Relaxed structures: Sc2Au4ZnGa

Films of Sc2Au4ZnGa with (10-10) faces were cut to different thicknesses. Each has the bulk's composition, and bare surfaces. Indices refer to the conventional cell of the ordered crystal (R-3m). On the cubic axes of the simpler crystal in which Zn and Ga aren't told apart, (10-10) is of the type {211}. The in-plane lattice was held at the bulk's, and all atoms relaxed.

The (10-10) surface of Sc2Au4ZnGa (R-3m), 4.0 Å film, relaxed in r2SCAN:
24
Lattice="4.6298 0 0 0 22.6786 0 0 0 15.6528" pbc="T T F"
Au 2.315 6.785 6.338
Au 2.315 12.447 6.304
Au 2.315 17.835 6.254
Au 2.315 0.925 6.638
Zn 2.315 15.182 6.584
Ga 2.315 3.624 6.696
Sc 2.315 9.491 6.931
Sc 2.315 20.604 6.891
Au 0 4.899 7.354
Au 0 21.959 7.473
Sc 0 2.127 7.751
Zn 0 7.56 7.826
Ga 0 18.899 7.826
Sc 0 12.992 7.902
Au 0 15.839 8.18
Au 0 10.22 8.299
Sc 2.315 5.628 8.722
Sc 2.315 17.194 8.761
Ga 2.315 11.495 8.957
Au 2.315 14.194 9.015
Zn 2.315 22.616 9.069
Au 2.315 2.672 9.349
Au 2.315 8.334 9.315
Au 2.315 19.962 9.399

The (10-10) surface of Sc2Au4ZnGa (R-3m), 4.0 Å film, relaxed in PBEsol:
24
Lattice="4.5949 0 0 0 22.5058 0 0 0 15.6528" pbc="T T F"
Au 2.297 12.335 6.329
Au 2.297 17.704 6.316
Au 2.297 6.678 6.402
Au 2.297 0.941 6.639
Zn 2.297 15.062 6.606
Ga 2.297 3.626 6.692
Sc 2.297 9.424 6.881
Sc 2.297 20.477 6.854
Au 0 4.878 7.349
Au 0 21.801 7.473
Sc 0 2.122 7.771
Zn 0 7.502 7.826
Ga 0 18.755 7.826
Sc 0 12.882 7.882
Au 0 15.709 8.18
Au 0 10.126 8.303
Sc 2.297 5.58 8.771
Sc 2.297 17.033 8.799
Ga 2.297 11.377 8.961
Au 2.297 14.063 9.013
Zn 2.297 22.448 9.046
Au 2.297 2.669 9.324
Au 2.297 8.326 9.25
Au 2.297 19.806 9.336

The (10-10) surface of Sc2Au4ZnGa (R-3m), 5.3 Å film, relaxed in r2SCAN:
32
Lattice="4.6298 0 0 0 22.6786 0 0 0 16.9792" pbc="T T F"
Au 2.315 17.746 6.54
Au 2.315 6.48 6.667
Zn 2.315 14.831 6.808
Au 2.315 0.864 6.874
Ga 2.315 3.525 6.871
Au 0 21.922 6.958
Au 2.315 12.208 7.103
Au 0 16.087 7.075
Ga 0 18.837 7.109
Sc 2.315 20.53 7.132
Au 0 4.715 7.167
Au 0 10.565 7.305
Zn 0 7.466 7.412
Sc 2.315 9.184 7.468
Sc 0 1.999 7.849
Sc 0 13.429 7.942
Sc 2.315 16.809 9.037
Sc 2.315 5.56 9.131
Sc 0 21.054 9.511
Zn 2.315 0.094 9.567
Au 2.315 19.674 9.674
Au 2.315 2.845 9.812
Sc 0 9.709 9.848
Ga 2.315 11.402 9.87
Au 2.315 14.152 9.904
Au 0 18.031 9.876
Au 2.315 8.316 10.021
Ga 0 4.034 10.108
Au 0 6.696 10.105
Zn 0 15.408 10.171
Au 0 1.08 10.312
Au 0 12.492 10.44

The (10-10) surface of Sc2Au4ZnGa (R-3m), 5.3 Å film, relaxed in PBEsol:
32
Lattice="4.5949 0 0 0 22.5058 0 0 0 16.9792" pbc="T T F"
Au 2.297 17.661 6.583
Au 2.297 6.466 6.734
Au 2.297 0.937 6.829
Ga 2.297 3.565 6.838
Zn 2.297 14.772 6.769
Au 0 21.841 7.047
Au 2.297 12.168 7.116
Au 0 16.051 7.113
Sc 2.297 20.453 7.083
Au 0 4.783 7.22
Ga 0 18.776 7.205
Sc 2.297 9.184 7.431
Au 0 10.568 7.415
Zn 0 7.495 7.567
Sc 0 2.063 7.824
Sc 0 13.416 7.944
Sc 2.297 16.592 9.035
Sc 2.297 5.439 9.156
Zn 2.297 0.007 9.412
Sc 0 20.824 9.548
Au 2.297 19.44 9.564
Au 2.297 2.719 9.759
Ga 2.297 11.232 9.774
Au 2.297 8.167 9.932
Sc 0 9.555 9.896
Au 2.297 13.957 9.866
Au 0 17.84 9.863
Ga 0 3.936 10.141
Au 0 6.565 10.15
Au 0 1.036 10.245
Zn 0 15.236 10.21
Au 0 12.347 10.396

The (10-10) surface of Sc2Au4ZnGa (R-3m), 6.6 Å film, relaxed in r2SCAN:
40
Lattice="4.6298 0 0 0 22.6786 0 0 0 18.3056" pbc="T T F"
Sc 2.315 21.046 6.368
Sc 2.315 9.685 6.524
Ga 0 19.275 6.523
Au 2.315 6.738 6.649
Au 2.315 18.107 6.614
Au 2.315 12.54 6.732
Au 2.315 1.146 6.807
Ga 2.315 3.835 6.838
Zn 2.315 15.271 6.818
Au 0 5.025 7.131
Zn 0 7.847 7.232
Au 0 16.474 7.236
Au 0 10.58 7.743
Au 0 21.92 7.68
Sc 0 13.615 7.859
Sc 0 2.269 7.972
Au 2.315 19.92 8.85
Au 2.315 8.514 8.936
Sc 2.315 17.024 9.134
Zn 2.315 0 9.153
Sc 2.315 5.655 9.171
Ga 2.315 11.339 9.153
Au 2.315 14.164 9.37
Au 2.315 2.759 9.456
Sc 0 20.41 10.334
Sc 0 9.063 10.447
Au 0 0.759 10.626
Au 0 12.098 10.562
Au 0 6.205 11.069
Zn 0 14.832 11.074
Au 0 17.653 11.174
Zn 2.315 7.407 11.488
Ga 2.315 18.844 11.467
Au 2.315 21.533 11.499
Au 2.315 10.138 11.573
Au 2.315 4.572 11.691
Au 2.315 15.94 11.656
Ga 0 3.403 11.782
Sc 2.315 12.994 11.781
Sc 2.315 1.632 11.937

The (10-10) surface of Sc2Au4ZnGa (R-3m), 6.6 Å film, relaxed in PBEsol:
40
Lattice="4.5949 0 0 0 22.5058 0 0 0 18.3056" pbc="T T F"
Sc 2.297 20.897 6.381
Sc 2.297 9.6 6.52
Au 2.297 17.954 6.625
Au 2.297 6.676 6.664
Ga 0 19.161 6.723
Au 2.297 1.147 6.833
Ga 2.297 3.8 6.834
Au 2.297 12.426 6.779
Zn 2.297 15.149 6.833
Au 0 5.011 7.147
Zn 0 7.789 7.339
Au 0 16.368 7.286
Au 0 10.528 7.738
Au 0 21.806 7.668
Sc 0 13.527 7.874
Sc 0 2.275 7.993
Au 2.297 19.77 8.837
Au 2.297 8.459 8.922
Sc 2.297 16.901 9.142
Zn 2.297 0 9.153
Sc 2.297 5.605 9.164
Ga 2.297 11.253 9.153
Au 2.297 14.047 9.383
Au 2.297 2.736 9.469
Sc 0 20.231 10.313
Sc 0 8.979 10.432
Au 0 0.7 10.638
Au 0 11.978 10.567
Au 0 6.137 11.019
Zn 0 14.717 10.967
Au 0 17.495 11.159
Zn 2.297 7.357 11.473
Au 2.297 10.079 11.526
Ga 2.297 18.706 11.472
Au 2.297 21.359 11.472
Ga 0 3.345 11.582
Au 2.297 15.829 11.642
Au 2.297 4.552 11.68
Sc 2.297 12.905 11.786
Sc 2.297 1.609 11.924
